Relaxed structures: LaAgOS

A uniaxial stress strained LaAgOS along [1-100]. Positive strain is tensile. Indices refer to the conventional cell of the ordered crystal (P3m1). The atoms and the rest of the lattice relaxed, so that the only stress is the imposed one.

LaAgOS (P3m1), unstable to distortion according to a learned potential, relaxed in r2SCAN (our DFT code):
{"group": "P3m1", "cell": {"a": 4.186, "c": 5.838}, "sites": [["Ag", "1a", 0, 0, 0.95], ["La", "1b", "1/3", "2/3", 0.4374], ["O", "1a", 0, 0, 0.4369], ["S", "1b", "1/3", "2/3", 0.9363]]}

LaAgOS (P3m1), unstable to distortion according to a learned potential, relaxed in PBE (SIESTA):
{"group": "P3m1", "cell": {"a": 4.224, "c": 5.861}, "sites": [["Ag", "1a", 0, 0, 0.9689], ["La", "1b", "1/3", "2/3", 0.432], ["O", "1a", 0, 0, 0.4311], ["S", "1b", "1/3", "2/3", 0.9285]]}

LaAgOS (P3m1), +1.2% uniaxial strain along [1-100], relaxed in PBEsol (VASP):
{"group": "Cm", "cell": {"a": 7.244, "b": 4.091, "c": 5.778, "beta": 90.84}, "sites": [["Ag", "2a", 0.3352, 0, 0.0305], ["La", "2a", 0.4958, 0.5, 0.569], ["O", "2a", 0.3287, 0, 0.5692], ["S", "2a", 0.0069, 0, 0.0708]]}

LaAgOS (P3m1), +1.2% uniaxial strain along [1-100], relaxed in r2SCAN (our DFT code):
{"group": "Cm", "cell": {"a": 7.337, "b": 4.143, "c": 5.835, "beta": 90.1}, "sites": [["Ag", "2a", 0.333, 0, 0.0516], ["La", "2a", 0.4979, 0.5, 0.5621], ["O", "2a", 0.3313, 0, 0.5626], ["S", "2a", 0.0045, 0, 0.063]]}

LaAgOS (P3m1), +1.2% uniaxial strain along [1-100], relaxed in PBE (SIESTA):
{"group": "Cm", "cell": {"a": 7.404, "b": 4.181, "c": 5.861, "beta": 90.68}, "sites": [["Ag", "2a", 0.3344, 0, 0.0304], ["La", "2a", 0.4967, 0.5, 0.5681], ["O", "2a", 0.3297, 0, 0.5693], ["S", "2a", 0.0059, 0, 0.0717]]}

LaAgOS (P3m1), +2.4% uniaxial strain along [1-100], relaxed in PBEsol (VASP):
{"group": "Cm", "cell": {"a": 7.331, "b": 4.051, "c": 5.773, "beta": 91.18}, "sites": [["Ag", "2a", 0.3354, 0, 0.0313], ["La", "2a", 0.4937, 0.5, 0.5685], ["O", "2a", 0.3263, 0, 0.5691], ["S", "2a", 0.0114, 0, 0.0704]]}

LaAgOS (P3m1), +2.4% uniaxial strain along [1-100], relaxed in PBE (SIESTA):
{"group": "Cm", "cell": {"a": 7.492, "b": 4.141, "c": 5.852, "beta": 91.01}, "sites": [["Ag", "2a", 0.3353, 0, 0.0335], ["La", "2a", 0.4932, 0.5, 0.5669], ["O", "2a", 0.3271, 0, 0.5685], ["S", "2a", 0.0111, 0, 0.0704]]}

LaAgOS (P3m1), +3.6% uniaxial strain along [1-100], relaxed in PBEsol (VASP):
{"group": "Cm", "cell": {"a": 7.417, "b": 4.014, "c": 5.767, "beta": 91.29}, "sites": [["Ag", "2a", 0.3347, 0, 0.0329], ["La", "2a", 0.4924, 0.5, 0.5678], ["O", "2a", 0.3251, 0, 0.5689], ["S", "2a", 0.0145, 0, 0.0698]]}

LaAgOS (P3m1), +3.6% uniaxial strain along [1-100], relaxed in LDA (our DFT code):
{"group": "Cm", "cell": {"a": 7.35, "b": 3.971, "c": 5.713, "beta": 93.27}, "sites": [["Ag", "2a", 0.3406, 0, 0.0205], ["La", "2a", 0.486, 0.5, 0.5696], ["O", "2a", 0.318, 0, 0.5746], ["S", "2a", 0.0221, 0, 0.0746]]}

LaAgOS (P3m1), +3.6% uniaxial strain along [1-100], relaxed in PBE (SIESTA):
{"group": "Cm", "cell": {"a": 7.58, "b": 4.104, "c": 5.847, "beta": 91.17}, "sites": [["Ag", "2a", 0.3345, 0, 0.0341], ["La", "2a", 0.4918, 0.5, 0.5668], ["O", "2a", 0.3261, 0, 0.5685], ["S", "2a", 0.0142, 0, 0.0701]]}

LaAgOS (P3m1), +3.6% uniaxial strain along [1-100], other dimensions held, relaxed in PBEsol (VASP):
{"group": "Cm", "cell": {"a": 7.416, "b": 4.133, "c": 5.781, "beta": 90.0}, "sites": [["Ag", "2a", 0.3334, 0, 0.0401], ["La", "2a", 0.4955, 0.5, 0.5658], ["O", "2a", 0.3305, 0, 0.5673], ["S", "2a", 0.0072, 0, 0.0661]]}

LaAgOS (P3m1), +3.6% uniaxial strain along [1-100], other dimensions held, relaxed in PBE (SIESTA):
{"group": "Cm", "cell": {"a": 7.58, "b": 4.224, "c": 5.861, "beta": 90.0}, "sites": [["Ag", "2a", 0.3338, 0, 0.044], ["La", "2a", 0.4943, 0.5, 0.5641], ["O", "2a", 0.331, 0, 0.5659], ["S", "2a", 0.0075, 0, 0.0654]]}
